Relaxed structures: AgGaTe2

The amount of Al in AgGaTe2 was varied, by putting it in place of one Ag atom in cells of 40 and 16 atoms. In each cell the atoms and the lattice relaxed.

AgGaTe2 (I-42d), relaxed in r2SCAN+D3(BJ) (our DFT code):
{"group": "I-42d", "cell": {"a": 6.326, "c": 12.048}, "sites": [["Ag", "4a", 0, 0, 0], ["Ga", "4b", 0, 0, 0.5], ["Te", "8d", 0.2312, 0.75, 0.625]]}

Al substituting for Ag in AgGaTe2 (I-42d), 10% Al, relaxed in r2SCAN (our DFT code):
{"group": "I-4", "cell": {"a": 14.196, "c": 12.342}, "sites": [["Ag", "2c", 0, 0.5, 0.25], ["Ag", "8g", 0.0977, 0.6986, 0.9952], ["Ag", "8g", 0.1013, 0.198, 0.7466], ["Al", "2b", 0, 0, 0.5], ["Ga", "2a", 0, 0, 0], ["Ga", "2d", 0, 0.5, 0.75], ["Ga", "8g", 0.0933, 0.2012, 0.2492], ["Ga", "8g", 0.1011, 0.6977, 0.4945], ["Te", "8g", 0.0462, 0.8533, 0.1217], ["Te", "8g", 0.0479, 0.3451, 0.3757], ["Te", "8g", 0.0545, 0.8528, 0.6195], ["Te", "8g", 0.0561, 0.3562, 0.8712], ["Te", "8g", 0.2403, 0.2508, 0.1279]]}

Al substituting for Ag in AgGaTe2 (I-42d), 10% Al, relaxed in PBEsol (our DFT code):
{"group": "I-4", "cell": {"a": 14.018, "c": 12.307}, "sites": [["Ag", "2c", 0, 0.5, 0.25], ["Ag", "8g", 0.0981, 0.6994, 0.9954], ["Ag", "8g", 0.1007, 0.1971, 0.7462], ["Al", "2b", 0, 0, 0.5], ["Ga", "2a", 0, 0, 0], ["Ga", "2d", 0, 0.5, 0.75], ["Ga", "8g", 0.0935, 0.2023, 0.2494], ["Ga", "8g", 0.1015, 0.6967, 0.4949], ["Te", "8g", 0.0479, 0.8522, 0.1219], ["Te", "8g", 0.0491, 0.3479, 0.3765], ["Te", "8g", 0.0542, 0.8513, 0.6207], ["Te", "8g", 0.0544, 0.3534, 0.8707], ["Te", "8g", 0.2429, 0.2502, 0.1279]]}

Al substituting for Ag in AgGaTe2 (I-42d), 10% Al, relaxed in r2SCAN+D3(BJ) (our DFT code):
{"group": "I-4", "cell": {"a": 14.112, "c": 12.256}, "sites": [["Ag", "2c", 0, 0.5, 0.25], ["Ag", "8g", 0.0979, 0.6988, 0.9952], ["Ag", "8g", 0.1008, 0.1979, 0.746], ["Al", "2b", 0, 0, 0.5], ["Ga", "2a", 0, 0, 0], ["Ga", "2d", 0, 0.5, 0.75], ["Ga", "8g", 0.0933, 0.2012, 0.2494], ["Ga", "8g", 0.1013, 0.6975, 0.4948], ["Te", "8g", 0.0464, 0.8533, 0.1219], ["Te", "8g", 0.048, 0.3453, 0.3759], ["Te", "8g", 0.0548, 0.8525, 0.6193], ["Te", "8g", 0.0558, 0.3558, 0.871], ["Te", "8g", 0.2404, 0.2508, 0.128]]}

Al substituting for Ag in AgGaTe2 (I-42d), 10% Al, relaxed in HSE06 (our DFT code):
{"group": "I-4", "cell": {"a": 14.229, "c": 12.349}, "sites": [["Ag", "2c", 0, 0.5, 0.25], ["Ag", "8g", 0.0979, 0.6988, 0.9958], ["Ag", "8g", 0.1012, 0.1982, 0.7469], ["Al", "2b", 0, 0, 0.5], ["Ga", "2a", 0, 0, 0], ["Ga", "2d", 0, 0.5, 0.75], ["Ga", "8g", 0.0937, 0.2009, 0.2491], ["Ga", "8g", 0.101, 0.6977, 0.4947], ["Te", "8g", 0.0455, 0.8537, 0.1218], ["Te", "8g", 0.0477, 0.3441, 0.3754], ["Te", "8g", 0.055, 0.853, 0.619], ["Te", "8g", 0.056, 0.3568, 0.8715], ["Te", "8g", 0.2401, 0.2512, 0.1277]]}

Al substituting for Ag in AgGaTe2 (I-42d), 10% Al, relaxed in LDA (CP2K):
{"group": "I-4", "cell": {"a": 13.948, "c": 12.242}, "sites": [["Ag", "2c", 0, 0.5, 0.25], ["Ag", "8g", 0.0981, 0.6994, 0.9955], ["Ag", "8g", 0.1007, 0.1973, 0.7467], ["Al", "2b", 0, 0, 0.5], ["Ga", "2a", 0, 0, 0], ["Ga", "2d", 0, 0.5, 0.75], ["Ga", "8g", 0.0937, 0.202, 0.2497], ["Ga", "8g", 0.1014, 0.6971, 0.4949], ["Te", "8g", 0.0475, 0.8523, 0.122], ["Te", "8g", 0.049, 0.3476, 0.3764], ["Te", "8g", 0.0541, 0.8515, 0.6205], ["Te", "8g", 0.0546, 0.3537, 0.8709], ["Te", "8g", 0.2428, 0.2502, 0.128]]}

Al substituting for Ag in AgGaTe2 (I-42d), 25% Al, relaxed in r2SCAN (our DFT code):
16
Lattice="3.2004 3.2082 -6.1513 3.2004 3.2082 6.1513 6.4368 -6.4524 0" pbc="T T T"
Te 4.939 1.498 -4.741
Te 8.072 -1.533 -4.524
Ga 6.428 -3.235 -3.067
Al 9.628 -0.027 -2.965
Te 8.063 -4.759 -1.607
Te 4.793 -1.712 -1.607
Te 11.065 -1.596 -1.439
Te 8.191 1.542 -1.439
Ga 9.515 -3.265 -0.007
Ga 3.34 -3.205 -0.007
Ag 6.345 -0.064 0.011
Ag 0.074 0.046 0.011
Te 4.68 1.692 1.41
Te 7.984 -1.73 1.628
Ag 6.41 3.199 2.967
Ga 3.209 -0.009 3.071

Al substituting for Ag in AgGaTe2 (I-42d), 25% Al, relaxed in PBEsol (our DFT code):
16
Lattice="3.1607 3.1617 -6.1643 3.1607 3.1617 6.1643 6.3292 -6.3312 0" pbc="T T T"
Te 4.805 1.528 -4.715
Te 7.93 -1.519 -4.549
Ga 6.327 -3.168 -3.035
Al 9.488 -0.006 -3.008
Te 7.933 -4.717 -1.591
Te 4.721 -1.618 -1.591
Te 10.961 -1.563 -1.477
Te 8.015 1.552 -1.477
Ag 6.358 -6.271 0.007
Ga 9.398 -3.22 -0.002
Ga 3.256 -3.115 -0.002
Ag 6.296 -0.064 0.007
Te 4.681 1.63 1.449
Te 7.885 -1.654 1.615
Ga 3.163 -0.002 3.042
Ag 6.323 3.16 3

Al substituting for Ag in AgGaTe2 (I-42d), 25% Al, relaxed in r2SCAN+D3(BJ) (our DFT code):
16
Lattice="3.185 3.2014 -6.0698 3.185 3.2014 6.0698 6.3983 -6.4312 0" pbc="T T T"
Te 4.935 1.511 -4.662
Te 8.041 -1.524 -4.471
Ga 6.377 3.194 -2.995
Al 9.576 -0.021 -2.919
Te 8.018 -4.736 -1.609
Te 4.765 -1.709 -1.609
Te 11.013 -1.576 -1.4
Te 8.14 1.533 -1.4
Ga 9.455 -3.252 -0.009
Ga 3.327 -3.194 -0.009
Ag 6.285 -0.065 0.012
Ag 0.099 0.051 0.012
Te 4.634 1.676 1.408
Te 7.926 -1.72 1.599
Ag 6.377 3.194 2.904
Ga 9.576 -0.021 3.007

Al substituting for Ag in AgGaTe2 (I-42d), 25% Al, relaxed in LDA (CP2K):
16
Lattice="3.1481 3.1472 -6.1185 3.1481 3.1472 6.1185 6.2913 -6.2898 0" pbc="T T T"
Te 4.793 1.532 -4.672
Te 7.898 -1.504 -4.511
Ga 6.293 -3.144 -3.024
Al 9.441 0.004 -2.986
Te 7.889 -4.677 -1.584
Te 4.696 -1.611 -1.584
Te 10.905 -1.545 -1.467
Te 7.976 1.552 -1.467
Ag 6.326 -6.233 0
Ga 9.341 -3.189 0.002
Ga 3.244 -3.098 0.002
Ag 6.259 -0.054 0
Te 4.649 1.617 1.447
Te 7.835 -1.636 1.608
Ga 3.147 0.001 3.029
Ag 6.295 3.148 2.971
